Crystal record: Rb2SiCSe (Ima2)

The starting structure is that of Cs2SiAs2 (Ibam), with As replaced by equal parts of C and Se and Cs replaced by Rb in one ordered arrangement.

PBEsol: plane-wave DFT (VASP), gave the structure
PBE0@PBE: hybrid DFT (GPAW), at the PBEsol geometry
PET-OMAD-S: machine-learned potential, relaxed for itself

Computing times, on virtual CPUs of a shared server
Method | k-points | One run
PBEsol (VASP) | 6×6×6 | not given
PBE0@PBE (GPAW) | 3×3×3 | 4.1 min on 2 CPUs
PET-OMAD-S | n/a | under 1 s on 1 CPU
One run is the wall time to compute the 10-atom cell from scratch, at fixed geometry with those k-points, plus any analysis of its bands, orbitals and charges, which differs between methods.

A machine-learned potential finds that this structure, once disturbed, distorts and gains at least 104 meV per atom. The formation energy's elemental references include diamond-cubic C.

data_Rb2SiCSe
_symmetry_space_group_name_H-M 'Ima2'
_symmetry_Int_Tables_number 46
_cell_length_a 5.719
_cell_length_b 7.064
_cell_length_c 12.9
_cell_angle_alpha 90
_cell_angle_beta 90
_cell_angle_gamma 90
loop_
_atom_site_label
_atom_site_fract_x
_atom_site_fract_y
_atom_site_fract_z
C1 0.25 0.1141 0.1601
Si1 0 0 0.2188
Se1 0.75 0.1851 0.3487
Rb1 0.25 0.6383 0.108
Rb2 0.25 0.3305 0.4145

At 0 K, PET-OMAD-S finds almost no stiffness against one strain.

Property | Method and value
Band gap (eV) | PBEsol gives 1.61, PBE0@PBE gives 3.20
Formation energy (eV/atom) | PBEsol gives −0.145, PET-OMAD-S gives −0.146
Volume per atom (Å³) | PBEsol gives 26.05, PET-OMAD-S gives 25.81
Harmonic-mean electron mass (m_e) | PBEsol gives 0.278
Harmonic-mean hole mass (m_e) | PBEsol gives 1.50

In PBEsol the gap is indirect; the valence edge is mainly C p and Se p; the conduction edge is mainly Rb s, C s and Se s.